Relaxed structures: HfSn2GeO8

One point defect at a time was put into HfSn2GeO8: O vacancy (site 1 of 8); Hf-on-Sn antisite (site 1 of 2). The perfect cell has 36 atoms. Its lattice was held, and the atoms relaxed.

A neutral O vacancy (site 1 of 8) in HfSn2GeO8 (Cm), 36-atom cell, relaxed in HSE06:
35
Lattice="7.3384 4.6822 0.0824 -7.3384 4.6822 -0.0824 0.0821 -4.6822 7.4996" pbc="T T T"
O -2.793 3.187 0.423
O -2.793 6.177 0.423
O 4.566 4.682 0.501
Sn -3.619 1.583 1.382
Sn 3.72 3.099 1.464
Sn -3.107 4.682 1.779
O -4.539 3.153 2.338
O 2.8 1.529 2.421
O 2.744 4.682 2.381
O 0.542 0 2.748
O 0.51 3.141 2.726
O 0.51 6.223 2.726
O -2.123 1.568 2.811
O 5.215 3.114 2.894
Ge -5.94 3.136 3.513
Ge 1.399 1.546 3.596
Ge 1.373 4.682 3.597
Sn -1.24 0 3.811
Sn 6.115 1.597 3.938
Sn -1.223 3.085 3.856
O -5.197 1.573 4.462
O 2.142 3.11 4.544
O 2.16 0 4.591
O -0.167 -1.554 4.674
O -0.167 1.554 4.674
O -0.225 4.682 4.659
O -2.675 0 5.233
O -2.707 3.147 5.194
O 4.631 1.535 5.277
Hf 3.517 0 6.134
Hf -3.873 1.513 6.07
Hf 3.465 3.17 6.152
O -4.81 0 6.829
O 2.697 -1.565 7.17
O 2.697 1.565 7.17

A neutral O vacancy (site 1 of 8) in HfSn2GeO8 (Cm), 36-atom cell, relaxed in PBEsol:
35
Lattice="7.3792 4.691 0.0869 -7.3792 4.691 -0.0869 0.0872 -4.691 7.5021" pbc="T T T"
O -2.707 3.099 0.396
O -2.707 6.283 0.396
O 4.593 4.691 0.466
Sn -3.626 1.564 1.381
Sn 3.753 3.127 1.468
Sn -3.381 4.691 1.504
O -4.576 3.136 2.342
O 2.803 1.555 2.428
O 2.775 4.691 2.411
O 0.543 0 2.733
O 0.552 3.149 2.715
O 0.552 6.233 2.715
O -2.142 1.552 2.807
O 5.237 3.139 2.894
Ge -6.009 3.128 3.524
Ge 1.37 1.563 3.611
Ge 1.383 4.691 3.633
Sn -1.243 0 3.825
Sn -1.276 3.154 3.769
Sn 6.104 1.537 3.856
O -5.219 1.548 4.529
O 2.141 0 4.614
O 2.16 3.143 4.616
O -0.208 -1.599 4.672
O -0.208 1.599 4.672
O -0.203 4.691 4.705
O -2.7 0 5.244
O -2.737 3.145 5.206
O 4.642 1.546 5.293
Hf 3.521 0 6.126
Hf -3.845 1.547 6.059
Hf 3.534 3.144 6.146
O -4.584 0 7.127
O 2.705 -1.577 7.161
O 2.705 1.577 7.161

A neutral O vacancy (site 1 of 8) in HfSn2GeO8 (Cm), 36-atom cell, relaxed in r2SCAN:
35
Lattice="7.3494 4.6895 0.089 -7.3494 4.6895 -0.089 0.089 -4.6895 7.4957" pbc="T T T"
O -2.702 3.1 0.404
O -2.702 6.279 0.404
O 4.573 4.69 0.475
Sn -3.612 1.563 1.382
Sn 3.738 3.126 1.471
Sn -3.336 4.69 1.527
O -4.558 3.135 2.337
O 2.791 1.555 2.426
O 2.761 4.69 2.407
O 0.54 0 2.734
O 0.548 3.146 2.718
O 0.548 6.233 2.718
O -2.137 1.55 2.809
O 5.212 3.139 2.898
Ge -5.979 3.129 3.509
Ge 1.37 1.561 3.598
Ge 1.382 4.69 3.625
Sn -1.238 0 3.821
Sn -1.268 3.145 3.768
Sn 6.081 1.544 3.857
O -5.198 1.542 4.514
O 2.139 0 4.598
O 2.152 3.147 4.603
O -0.197 -1.594 4.653
O -0.197 1.594 4.653
O -0.208 4.69 4.674
O -2.686 0 5.236
O -2.722 3.142 5.195
O 4.628 1.548 5.284
Hf 3.508 0 6.124
Hf -3.836 1.544 6.062
Hf 3.514 3.146 6.151
O -4.568 0 7.13
O 2.693 -1.574 7.168
O 2.693 1.574 7.168

A neutral Hf-on-Sn antisite (site 1 of 2) in HfSn2GeO8 (Cm), 36-atom cell, relaxed in HSE06:
36
Lattice="7.3384 4.6822 0.0824 -7.3384 4.6822 -0.0824 0.0821 -4.6822 7.4996" pbc="T T T"
O -2.752 3.097 0.389
O -2.752 6.268 0.389
O 4.57 4.682 0.499
Sn -3.602 1.553 1.401
Hf -3.546 4.682 1.357
Sn 3.736 3.129 1.484
O -4.596 3.106 2.318
O 2.743 1.576 2.4
O 2.75 4.682 2.414
O 0.544 0 2.74
O -2.132 1.57 2.835
O 0.538 3.132 2.757
O -2.091 4.682 2.817
O 0.538 6.232 2.757
O 5.206 3.113 2.917
Ge -5.966 3.112 3.523
Ge 1.372 1.57 3.606
Ge 1.369 4.682 3.63
Sn -1.233 0 3.804
Sn -1.229 3.125 3.835
Sn 6.11 1.557 3.918
O -5.179 1.56 4.512
O 2.158 0 4.58
O 2.16 3.122 4.594
O -0.178 -1.557 4.675
O -0.178 1.557 4.675
O -0.174 4.682 4.705
O -2.669 0 5.237
O -2.692 3.137 5.23
O 4.646 1.545 5.312
Hf -3.805 1.565 6.035
Hf 3.497 0 6.127
Hf 3.533 3.117 6.118
O -4.607 0 7.065
O 2.695 -1.567 7.167
O 2.695 1.567 7.167

A neutral Hf-on-Sn antisite (site 1 of 2) in HfSn2GeO8 (Cm), 36-atom cell, relaxed in PBEsol:
36
Lattice="7.3792 4.691 0.0869 -7.3792 4.691 -0.0869 0.0872 -4.691 7.5021" pbc="T T T"
O -2.759 3.107 0.373
O -2.759 6.276 0.373
O 4.604 4.691 0.49
Hf -3.553 4.691 1.34
Sn -3.624 1.559 1.397
Sn 3.756 3.132 1.484
O -4.614 3.131 2.313
O 2.765 1.56 2.4
O 2.77 4.691 2.425
O 0.546 0 2.725
O 0.546 3.138 2.743
O 0.546 6.244 2.743
O -2.139 1.574 2.828
O -2.097 4.691 2.797
O 5.24 3.117 2.914
Ge -5.999 3.12 3.525
Ge 1.38 1.571 3.612
Ge 1.375 4.691 3.644
Sn -1.237 0 3.808
Sn -1.234 3.132 3.836
Sn 6.145 1.559 3.923
O -5.204 1.565 4.523
O 2.167 0 4.599
O 2.176 3.126 4.61
O -0.181 -1.561 4.705
O -0.181 1.561 4.705
O -0.177 4.691 4.736
O -2.686 0 5.245
O -2.714 3.146 5.232
O 4.665 1.545 5.319
Hf -3.822 1.568 6.034
Hf 3.517 0 6.129
Hf 3.557 3.123 6.121
O -4.627 0 7.061
O 2.71 -1.573 7.163
O 2.71 1.573 7.163

A neutral Hf-on-Sn antisite (site 1 of 2) in HfSn2GeO8 (Cm), 36-atom cell, relaxed in r2SCAN:
36
Lattice="7.3494 4.6895 0.089 -7.3494 4.6895 -0.089 0.089 -4.6895 7.4957" pbc="T T T"
O -2.748 3.103 0.378
O -2.748 6.276 0.378
O 4.583 4.69 0.495
Hf -3.537 4.69 1.347
Sn -3.605 1.557 1.397
Sn 3.744 3.133 1.486
O -4.594 3.119 2.315
O 2.755 1.57 2.404
O 2.76 4.69 2.422
O 0.547 0 2.729
O 0.544 3.136 2.745
O 0.544 6.243 2.745
O -2.132 1.573 2.829
O -2.089 4.69 2.808
O 5.218 3.117 2.917
Ge -5.971 3.119 3.515
Ge 1.378 1.57 3.604
Ge 1.373 4.69 3.631
Sn -1.231 0 3.803
Sn -1.227 3.13 3.834
Sn 6.123 1.56 3.923
O -5.182 1.563 4.508
O 2.163 0 4.586
O 2.167 3.126 4.597
O -0.173 -1.56 4.685
O -0.173 1.56 4.685
O -0.169 4.69 4.715
O -2.674 0 5.234
O -2.698 3.143 5.225
O 4.651 1.546 5.314
Hf -3.813 1.567 6.028
Hf 3.501 0 6.128
Hf 3.536 3.122 6.117
O -4.615 0 7.06
O 2.697 -1.571 7.169
O 2.697 1.571 7.169
